Relaxed structures: Cd3Hg2S3Se2

One point defect at a time was put into Cd3Hg2S3Se2: Se vacancy (next to 4 Cd); Hg-on-Se antisite (next to 4 Hg). The perfect cell has 40 atoms. Its lattice was held, and the atoms relaxed.

Cd3Hg2S3Se2 (R3m), relaxed in r2SCAN:
{"group": "R3m", "cell": {"a": 4.242, "c": 51.97}, "sites": [["Cd", "3a", 0, 0, 0.2022], ["Cd", "3a", 0, 0, 0.5998], ["Cd", "3a", 0, 0, 0.7994], ["Hg", "3a", 0, 0, 0.4013], ["Hg", "3a", 0, 0, 0.9972], ["S", "3a", 0, 0, 0.5506], ["S", "3a", 0, 0, 0.7504], ["S", "3a", 0, 0, 0.948], ["Se", "3a", 0, 0, 0.1511], ["Se", "3a", 0, 0, 0.35]]}

Cd3Hg2S3Se2 (R3m), relaxed in r2SCAN+D3(BJ)-ATM:
{"group": "R3m", "cell": {"a": 4.224, "c": 51.772}, "sites": [["Cd", "3a", 0, 0, 0.2007], ["Cd", "3a", 0, 0, 0.4002], ["Cd", "3a", 0, 0, 0.7978], ["Hg", "3a", 0, 0, 0.0028], ["Hg", "3a", 0, 0, 0.5986], ["S", "3a", 0, 0, 0.0521], ["S", "3a", 0, 0, 0.2496], ["S", "3a", 0, 0, 0.4494], ["Se", "3a", 0, 0, 0.65], ["Se", "3a", 0, 0, 0.8489]]}

A neutral Se vacancy (next to 4 Cd) in Cd3Hg2S3Se2 (R3m), 40-atom cell, relaxed in r2SCAN:
39
Lattice="-4.2419 7.3472 0 -8.4838 0 0 -4.2419 2.4491 17.3233" pbc="T T T"
Se -2.105 1.277 0.855
Se -8.493 4.89 0.887
Se -4.186 4.882 0.855
Se -6.427 1.185 1.015
Hg -2.124 1.196 3.543
Hg -8.609 4.823 3.546
Hg -4.266 4.906 3.543
Hg -6.575 1.099 3.731
S -4.337 2.392 4.308
S -6.419 6.088 4.327
S -8.625 2.462 4.624
S -10.662 5.99 4.624
Cd -4.875 2.081 6.71
Cd -6.183 6.224 6.862
Cd -8.952 2.828 7.256
Cd -10.508 5.524 7.256
Se -12.534 7.456 7.749
Se -6.45 3.755 7.858
Se -8.455 7.227 7.858
Cd -10.409 3.784 9.928
Cd -12.663 7.381 10.394
Cd -6.233 3.72 10.53
Cd -8.376 7.433 10.53
S -12.517 4.906 11.128
S -14.733 8.745 11.128
S -8.403 4.942 11.212
S -10.538 8.608 11.294
Cd -12.603 4.917 13.71
Cd -14.767 8.665 13.71
Cd -8.458 4.91 13.775
Cd -10.574 8.587 13.856
S -6.282 6.167 14.461
S -4.182 2.481 14.574
S -8.442 2.489 14.663
S -10.547 6.135 14.663
Hg -14.805 6.144 17.01
Hg -4.254 2.439 17.135
Hg -8.51 2.491 17.267
Hg -10.579 6.075 17.267

A neutral Se vacancy (next to 4 Cd) in Cd3Hg2S3Se2 (R3m), 40-atom cell, relaxed in PBE:
39
Lattice="-4.2847 7.4214 0 -8.5695 0 0 -4.2847 2.4738 17.4993" pbc="T T T"
Se -2.13 1.273 0.864
Se -8.581 4.938 0.896
Se -4.245 4.936 0.864
Se -6.474 1.207 0.991
Hg -2.147 1.204 3.584
Hg -8.689 4.876 3.594
Hg -4.313 4.955 3.584
Hg -6.623 1.121 3.733
S -4.379 2.417 4.357
S -6.483 6.15 4.385
S -8.705 2.48 4.645
S -10.772 6.06 4.645
Cd -4.892 2.121 6.783
Cd -6.252 6.283 6.942
Cd -9.028 2.856 7.308
Cd -10.608 5.593 7.308
Se -12.672 7.524 7.832
Se -6.51 3.788 7.936
Se -8.542 7.307 7.936
Cd -10.517 3.821 10.131
Cd -12.794 7.454 10.494
Cd -6.295 3.749 10.627
Cd -8.468 7.512 10.627
S -12.665 4.962 11.259
S -8.471 5.002 11.332
S -14.887 8.811 11.259
S -10.646 8.694 11.399
Cd -12.746 4.966 13.865
Cd -8.537 4.963 13.92
Cd -14.924 8.738 13.865
Cd -10.678 8.675 13.98
S -6.353 6.225 14.637
S -4.229 2.503 14.723
S -8.528 2.511 14.79
S -10.657 6.198 14.79
Hg -6.398 6.199 17.222
Hg -4.285 2.471 17.315
Hg -8.585 2.499 17.417
Hg -10.695 6.154 17.417

A neutral Hg-on-Se antisite (next to 4 Hg) in Cd3Hg2S3Se2 (R3m), 40-atom cell, relaxed in r2SCAN:
{"group": "R3m", "cell": {"a": 8.484, "c": 51.97}, "sites": [["Cd", "3a", 0, 0, 0.2005], ["Cd", "3a", 0, 0, 0.4009], ["Cd", "3a", 0, 0, 0.797], ["Cd", "9b", 0.167, 0.3339, 0.1315], ["Cd", "9b", 0.1679, 0.3359, 0.7342], ["Cd", "9b", 0.1684, 0.3367, 0.5335], ["Hg", "3a", 0, 0, 0.0025], ["Hg", "3a", 0, 0, 0.5881], ["Hg", "3a", 0, 0, 0.6438], ["Hg", "9b", 0.1681, 0.3362, 0.3372], ["Hg", "9b", 0.1701, 0.3401, 0.9335], ["S", "3a", 0, 0, 0.0521], ["S", "3a", 0, 0, 0.2493], ["S", "3a", 0, 0, 0.4502], ["S", "9b", 0.1671, 0.3342, 0.3866], ["S", "9b", 0.1674, 0.3348, 0.7833], ["S", "9b", 0.1703, 0.3406, 0.5826], ["Se", "3a", 0, 0, 0.8481], ["Se", "9b", 0.1669, 0.3337, 0.1826], ["Se", "9b", 0.1679, 0.3359, 0.9843]]}

A neutral Hg-on-Se antisite (next to 4 Hg) in Cd3Hg2S3Se2 (R3m), 40-atom cell, relaxed in PBE:
{"group": "R3m", "cell": {"a": 8.569, "c": 52.498}, "sites": [["Cd", "3a", 0, 0, 0.2028], ["Cd", "3a", 0, 0, 0.5987], ["Cd", "3a", 0, 0, 0.7997], ["Cd", "9b", 0.0002, 0.5001, 0.2019], ["Cd", "9b", 0.0017, 0.5008, 0.5989], ["Cd", "9b", 0.0023, 0.5011, 0.8001], ["Hg", "3a", 0, 0, 0.355], ["Hg", "3a", 0, 0, 0.4119], ["Hg", "3a", 0, 0, 0.9968], ["Hg", "9b", 0.0065, 0.5033, 0.4003], ["Hg", "9b", 0.1694, 0.3388, 0.3292], ["S", "3a", 0, 0, 0.5496], ["S", "3a", 0, 0, 0.7509], ["S", "3a", 0, 0, 0.9474], ["S", "9b", 0.0004, 0.5002, 0.9466], ["S", "9b", 0.001, 0.5005, 0.55], ["S", "9b", 0.0059, 0.5029, 0.7511], ["Se", "3a", 0, 0, 0.1517], ["Se", "9b", 0.0001, 0.5, 0.3494], ["Se", "9b", 0.1667, 0.3334, 0.4843]]}

A neutral Hg-on-Se antisite (next to 4 Hg) in Cd3Hg2S3Se2 (R3m), 40-atom cell, relaxed in r2SCAN+D3(BJ)-ATM:
{"group": "R3m", "cell": {"a": 8.449, "c": 51.772}, "sites": [["Cd", "3a", 0, 0, 0.2032], ["Cd", "3a", 0, 0, 0.5992], ["Cd", "3a", 0, 0, 0.7995], ["Cd", "9b", 0.0008, 0.5004, 0.2018], ["Cd", "9b", 0.0033, 0.5017, 0.5991], ["Cd", "9b", 0.004, 0.502, 0.7998], ["Hg", "3a", 0, 0, 0.3568], ["Hg", "3a", 0, 0, 0.4121], ["Hg", "3a", 0, 0, 0.9979], ["Hg", "9b", 0.0057, 0.5028, 0.996], ["Hg", "9b", 0.007, 0.5035, 0.3998], ["S", "3a", 0, 0, 0.5499], ["S", "3a", 0, 0, 0.7507], ["S", "3a", 0, 0, 0.9481], ["S", "9b", 0.0012, 0.5006, 0.9467], ["S", "9b", 0.0018, 0.5009, 0.5501], ["S", "9b", 0.0082, 0.5041, 0.7507], ["Se", "3a", 0, 0, 0.1521], ["Se", "9b", 0.0006, 0.5003, 0.1507], ["Se", "9b", 0.0039, 0.502, 0.3489]]}
